Monoclinic Rb3Tl2InO6 from first principles

Rb3Tl2InO6 was built from CsTlO2 (R-3m) by replacing 33.3% of the Tl by In in an ordered pattern, then replacing Cs by Rb.

Structure relaxed by r2SCAN in our DFT code. Also run on that structure: the hybrid HSE06 (VASP). Relaxed separately: PBEsol (our DFT code).

Computing times, on virtual CPUs of a shared AMD EPYC server
Method | k-points | One run
r2SCAN (our DFT code) | 6×6×5 | 92 s on 1 CPU
r2SCAN (GPAW) | 6×6×5 | not given
PBEsol (our DFT code) | 6×6×5 | 49 s on 1 CPU
r2SCAN+D3(BJ)-ATM (our DFT code) | 6×6×5 | 47 s on 1 CPU
TASK (VASP) | 6×6×5 | not given
DSH (our DFT code) | 4×4×3 | 75 s on 2 CPUs
HSE06 (VASP) | 4×4×3 | not given
One run is the wall time to compute the 12-atom cell from scratch, at fixed geometry with those k-points, plus any analysis of its bands, orbitals and charges, which differs between methods. One run of DSH (our DFT code) leaves out the run for its permittivity.

Spin-orbit coupling is left out of the properties listed below, though the crystal holds Tl.

The crystal is monoclinic (C2/m). Its primitive cell in POSCAR format:
Rb3Tl2InO6
1.0
0 5.952 0.0009
-5.1568 -2.976 -0.0004
0 -1.983 6.4003
O Rb In Tl
6 3 1 2
Direct
0.2149 0.9877 0.6807
0.5728 0.6667 0.6817
0.8938 0.3456 0.6807
0.4518 0.3456 0.3193
0.7729 0.9877 0.3193
0.0939 0.6667 0.3183
0.0017 0.0034 0
0.3333 0.6667 0
0.665 0.3299 0
0.8333 0.6667 0.5
0.1668 0.3336 0.5
0.4999 0.9997 0.5

Property | r2SCAN | HSE06 | PBEsol
Band gap (eV) | 1.58 | 2.36 | 1.19
Formation energy (eV/atom) | −1.325 | n/a | −1.221
Volume per atom (Å³) | 16.37 | n/a | 16.19
Bulk modulus (GPa) | n/a | n/a | 85
Harmonic-mean electron mass (m_e) | 0.307 | n/a | 0.275
Shear modulus (GPa) | n/a | n/a | 36

In r2SCAN the gap is indirect; the valence edge is mainly O p. The hybrid DSH in our DFT code disagrees on the band gap, giving 3.39 eV. TASK in the program VASP disagrees on the harmonic-mean electron mass, giving 0.403 m_e.

At 0 K, PBEsol finds no imaginary vibration at the zone centre.